Relaxed structures: CdZn4O5

One point defect at a time was put into CdZn4O5: O vacancy (site 2 of 5); Zn vacancy (site 3 of 4). The perfect cell has 30 atoms. Its lattice was held, and the atoms relaxed.

CdZn4O5 (Cm), relaxed in PBE (VASP):
{"group": "Cm", "cell": {"a": 5.761, "b": 3.326, "c": 13.94, "beta": 97.92}, "sites": [["Cd", "2a", 0.2985, 0.5, 0.3955], ["O", "2a", 0.0531, 0.5, 0.6593], ["O", "2a", 0.1565, 0, 0.4696], ["O", "2a", 0.2446, 0.5, 0.2338], ["O", "2a", 0.3475, 0, 0.0424], ["O", "2a", 0.4504, 0.5, 0.8509], ["Zn", "2a", 0.1013, 0.5, 0.8038], ["Zn", "2a", 0.2041, 0, 0.6124], ["Zn", "2a", 0.3956, 0, 0.187], ["Zn", "2a", 0.4985, 0.5, 0.9954]]}

A neutral O vacancy (site 2 of 5) in CdZn4O5 (Cm), 30-atom cell, relaxed in PBE (VASP):
29
Lattice="4.9893 -2.8806 0 -4.9893 -2.8806 0 1.6631 -0.9602 -13.8072" pbc="T T T"
Zn -0.008 -3.836 -13.774
Zn 3.335 -3.836 -13.785
Zn 1.663 -0.97 -13.785
O -0.003 -3.839 -11.772
O 3.328 -3.839 -11.787
O 1.663 -0.963 -11.787
Zn 1.668 -4.804 -11.089
Zn 0 -1.913 -11.082
Zn 3.32 -1.924 -11.082
O 1.684 -4.813 -9.087
O 0 -1.896 -9.082
O 3.305 -1.932 -9.082
Zn 0.001 -5.723 -8.39
Zn -1.631 -2.899 -8.39
Zn 1.631 -2.9 -8.39
O 0 -5.623 -6.407
O -1.546 -2.948 -6.408
O 1.544 -2.949 -6.407
Cd 3.326 -3.84 -5.545
Cd 1.662 -0.96 -5.545
Cd -0.001 -3.84 -5.037
O 3.327 -3.84 -3.256
O 1.663 -0.961 -3.256
Zn -1.637 -4.786 -2.669
Zn 1.645 -4.79 -2.666
Zn 0 -1.95 -2.669
O -1.646 -4.789 -0.669
O 1.648 -4.792 -0.668
O -0.002 -1.941 -0.669

A neutral Zn vacancy (site 3 of 4) in CdZn4O5 (Cm), 30-atom cell, spin-polarized, relaxed in PBE (VASP):
29
Lattice="4.9893 -2.8806 0 -4.9893 -2.8806 0 1.6631 -0.9602 -13.8072" pbc="T T T"
Zn -3.323 -3.839 -13.754
Zn -0.004 -3.839 -13.751
Zn 3.326 -3.845 -13.754
O 3.325 -3.862 -11.765
O -3.308 -3.829 -11.765
O -0.02 -3.829 -11.763
Zn -1.664 -4.791 -11.087
Zn 1.671 -4.805 -11.087
Zn -0.009 -1.924 -11.087
O 1.374 -4.634 -9.182
O 3.326 -2.254 -9.182
O 0.289 -1.754 -9.182
Zn 1.663 -2.881 -8.403
Zn 4.99 -2.88 -8.403
O 0.001 -5.761 -6.455
O 1.663 -2.882 -6.455
O -1.663 -2.881 -6.411
Cd 3.327 -3.867 -5.457
Cd -3.303 -3.829 -5.457
Cd -0.023 -3.828 -5.457
O 0.007 -3.845 -3.214
O 3.328 -3.832 -3.214
O 1.657 -0.966 -3.214
Zn -1.662 -4.797 -2.582
Zn 1.668 -4.804 -2.59
Zn -0.003 -1.923 -2.582
O -1.663 -4.8 -0.583
O 1.664 -4.801 -0.594
O -0.001 -1.921 -0.583
